Relaxed structures: LiReO3

One point defect at a time was put into LiReO3: Re-on-Li antisite; Re vacancy; Li-on-Re antisite. The perfect cell has 40 atoms. Its lattice was held, and the atoms relaxed.

LiReO3 (R3c), relaxed in r2SCAN:
{"group": "R3c", "cell": {"a": 5.065, "c": 13.473}, "sites": [["Li", "6a", 0, 0, 0.0006], ["O", "18b", 0.0534, 0.3375, 0.295], ["Re", "6a", 0, 0, 0.2149]]}

LiReO3 (R3c), relaxed in PBEsol:
{"group": "R3c", "cell": {"a": 5.07, "c": 13.453}, "sites": [["Li", "6a", 0, 0, 0.0002], ["O", "18b", 0.0039, 0.3889, 0.0381], ["Re", "6a", 0, 0, 0.2851]]}

A neutral Re-on-Li antisite in LiReO3 (R3c), 40-atom cell, relaxed in r2SCAN (doubtful: the result may have an error that comes from the set-up or the analysis):
{"group": "R3", "cell": {"a": 10.131, "c": 13.473}, "sites": [["Li", "3a", 0, 0, 0.5052], ["Li", "9b", 0.0055, 0.4982, 0.0027], ["Li", "9b", 0.1758, 0.823, 0.8284], ["O", "9b", 0.0015, 0.6852, 0.5365], ["O", "9b", 0.0025, 0.1942, 0.5421], ["O", "9b", 0.0048, 0.1614, 0.8648], ["O", "9b", 0.0075, 0.8319, 0.0437], ["O", "9b", 0.0264, 0.8518, 0.697], ["O", "9b", 0.0305, 0.1722, 0.2143], ["O", "9b", 0.0333, 0.3638, 0.7089], ["O", "9b", 0.1653, 0.141, 0.3779], ["Re", "3a", 0, 0, 0.2913], ["Re", "3a", 0, 0, 0.7653], ["Re", "3a", 0, 0, 0.9611], ["Re", "9b", 0.1651, 0.336, 0.125], ["Re", "9b", 0.1732, 0.3473, 0.6167]]}

A neutral Re-on-Li antisite in LiReO3 (R3c), 40-atom cell, relaxed in PBEsol (doubtful: the result may have an error that comes from the set-up or the analysis):
{"group": "R3", "cell": {"a": 10.139, "c": 13.453}, "sites": [["Li", "3a", 0, 0, 0.5066], ["Li", "9b", 0.0055, 0.498, 0.0039], ["Li", "9b", 0.1762, 0.823, 0.8293], ["O", "9b", 0.0023, 0.6865, 0.536], ["O", "9b", 0.0028, 0.1956, 0.542], ["O", "9b", 0.0048, 0.1602, 0.8645], ["O", "9b", 0.0081, 0.8327, 0.043], ["O", "9b", 0.0275, 0.8526, 0.6963], ["O", "9b", 0.0317, 0.172, 0.2143], ["O", "9b", 0.0344, 0.3647, 0.7087], ["O", "9b", 0.1656, 0.1402, 0.3779], ["Re", "3a", 0, 0, 0.2919], ["Re", "3a", 0, 0, 0.7648], ["Re", "3a", 0, 0, 0.9612], ["Re", "9b", 0.1649, 0.3353, 0.125], ["Re", "9b", 0.1735, 0.348, 0.6165]]}

A neutral Re vacancy in LiReO3 (R3c), 40-atom cell, relaxed in r2SCAN:
{"group": "R3", "cell": {"a": 10.131, "c": 13.473}, "sites": [["Li", "3a", 0, 0, 0.6015], ["Li", "3a", 0, 0, 0.9716], ["Li", "9b", 0.0129, 0.5062, 0.0623], ["Li", "9b", 0.0636, 0.8579, 0.8168], ["O", "9b", 0.0058, 0.8111, 0.0293], ["O", "9b", 0.0079, 0.8309, 0.6803], ["O", "9b", 0.0121, 0.6987, 0.5163], ["O", "9b", 0.0308, 0.3536, 0.7076], ["O", "9b", 0.0445, 0.1697, 0.2003], ["O", "9b", 0.1424, 0.4703, 0.2013], ["O", "9b", 0.1687, 0.1309, 0.3642], ["O", "9b", 0.176, 0.042, 0.873], ["Re", "3a", 0, 0, 0.2808], ["Re", "9b", 0.0019, 0.4979, 0.2848], ["Re", "9b", 0.0025, 0.5032, 0.7833]]}

A neutral Re vacancy in LiReO3 (R3c), 40-atom cell, relaxed in PBEsol:
{"group": "R3", "cell": {"a": 10.139, "c": 13.453}, "sites": [["Li", "3a", 0, 0, 0.6045], ["Li", "3a", 0, 0, 0.9702], ["Li", "9b", 0.0131, 0.5057, 0.0616], ["Li", "9b", 0.0624, 0.8575, 0.8163], ["O", "9b", 0.0058, 0.8085, 0.0287], ["O", "9b", 0.0066, 0.8311, 0.6802], ["O", "9b", 0.0137, 0.7011, 0.5161], ["O", "9b", 0.0338, 0.3559, 0.7077], ["O", "9b", 0.0476, 0.1698, 0.2005], ["O", "9b", 0.14, 0.4682, 0.2022], ["O", "9b", 0.1685, 0.1285, 0.3646], ["O", "9b", 0.1748, 0.0411, 0.8727], ["Re", "3a", 0, 0, 0.2809], ["Re", "9b", 0.0015, 0.4986, 0.2848], ["Re", "9b", 0.0018, 0.5025, 0.7834]]}

A neutral Li-on-Re antisite in LiReO3 (R3c), 40-atom cell, relaxed in r2SCAN:
{"group": "R-3", "cell": {"a": 10.131, "c": 13.473}, "sites": [["Li", "3b", 0, 0, 0.5], ["Li", "6c", 0, 0, 0.3081], ["Li", "18f", 0.005, 0.4984, 0.2145], ["O", "18f", 0.0041, 0.8116, 0.7489], ["O", "18f", 0.0101, 0.6942, 0.239], ["O", "18f", 0.0228, 0.8477, 0.4056], ["O", "18f", 0.0341, 0.169, 0.9177], ["Re", "3a", 0, 0, 0], ["Re", "9d", 0, 0.5, 0.5], ["Re", "9e", 0, 0.5, 0]]}

A neutral Li-on-Re antisite in LiReO3 (R3c), 40-atom cell, relaxed in PBEsol:
{"group": "R-3", "cell": {"a": 10.139, "c": 13.453}, "sites": [["Li", "3b", 0, 0, 0.5], ["Li", "6c", 0, 0, 0.3099], ["Li", "18f", 0.0066, 0.5002, 0.2144], ["O", "18f", 0.0037, 0.8093, 0.748], ["O", "18f", 0.0107, 0.6966, 0.2395], ["O", "18f", 0.0226, 0.8485, 0.4064], ["O", "18f", 0.0363, 0.1688, 0.9176], ["Re", "3a", 0, 0, 0], ["Re", "9d", 0, 0.5, 0.5], ["Re", "9e", 0, 0.5, 0]]}
